Relaxed structures: RhIn

In RhIn, one In atom in 16 was replaced by Cd or Sn. All runs used one cell of 32 atoms, in which the atoms and the lattice relaxed.

Cd substituting for In in RhIn (Pm-3m), 1 in 16, relaxed in r2SCAN:
{"group": "Fm-3m", "cell": {"a": 12.811}, "sites": [["Cd", "4b", 0, 0, 0.5], ["In", "4a", 0, 0, 0], ["In", "8c", 0.25, 0.25, 0.25], ["In", "24d", 0, 0.25, 0.25], ["In", "24e", 0, 0, 0.2523], ["Rh", "32f", 0.1245, 0.1245, 0.1245], ["Rh", "32f", 0.1265, 0.1265, 0.3735]]}

Cd substituting for In in RhIn (Pm-3m), 1 in 16, relaxed in PBEsol:
{"group": "Fm-3m", "cell": {"a": 12.749}, "sites": [["Cd", "4b", 0, 0, 0.5], ["In", "4a", 0, 0, 0], ["In", "8c", 0.25, 0.25, 0.25], ["In", "24d", 0, 0.25, 0.25], ["In", "24e", 0, 0, 0.2523], ["Rh", "32f", 0.1245, 0.1245, 0.1245], ["Rh", "32f", 0.1264, 0.1264, 0.3736]]}

Cd substituting for In in RhIn (Pm-3m), 1 in 16, relaxed in r2SCAN+SOC:
{"group": "Fm-3m", "cell": {"a": 12.81}, "sites": [["Cd", "4b", 0, 0, 0.5], ["In", "4a", 0, 0, 0], ["In", "8c", 0.25, 0.25, 0.25], ["In", "24d", 0, 0.25, 0.25], ["In", "24e", 0, 0, 0.2523], ["Rh", "32f", 0.1245, 0.1245, 0.1245], ["Rh", "32f", 0.1265, 0.1265, 0.3735]]}

Sn substituting for In in RhIn (Pm-3m), 1 in 16, relaxed in r2SCAN:
{"group": "Fm-3m", "cell": {"a": 12.822}, "sites": [["In", "4a", 0, 0, 0], ["In", "8c", 0.25, 0.25, 0.25], ["In", "24d", 0, 0.25, 0.25], ["In", "24e", 0, 0, 0.2478], ["Rh", "32f", 0.1232, 0.1232, 0.3768], ["Rh", "32f", 0.1256, 0.1256, 0.1256], ["Sn", "4b", 0, 0, 0.5]]}

Sn substituting for In in RhIn (Pm-3m), 1 in 16, relaxed in PBEsol:
{"group": "Fm-3m", "cell": {"a": 12.763}, "sites": [["In", "4a", 0, 0, 0], ["In", "8c", 0.25, 0.25, 0.25], ["In", "24d", 0, 0.25, 0.25], ["In", "24e", 0, 0, 0.2478], ["Rh", "32f", 0.1233, 0.1233, 0.3767], ["Rh", "32f", 0.1256, 0.1256, 0.1256], ["Sn", "4b", 0, 0, 0.5]]}

Sn substituting for In in RhIn (Pm-3m), 1 in 16, relaxed in r2SCAN+SOC:
{"group": "Fm-3m", "cell": {"a": 12.822}, "sites": [["In", "4a", 0, 0, 0], ["In", "8c", 0.25, 0.25, 0.25], ["In", "24d", 0, 0.25, 0.25], ["In", "24e", 0, 0, 0.2478], ["Rh", "32f", 0.1232, 0.1232, 0.3768], ["Rh", "32f", 0.1256, 0.1256, 0.1256], ["Sn", "4b", 0, 0, 0.5]]}
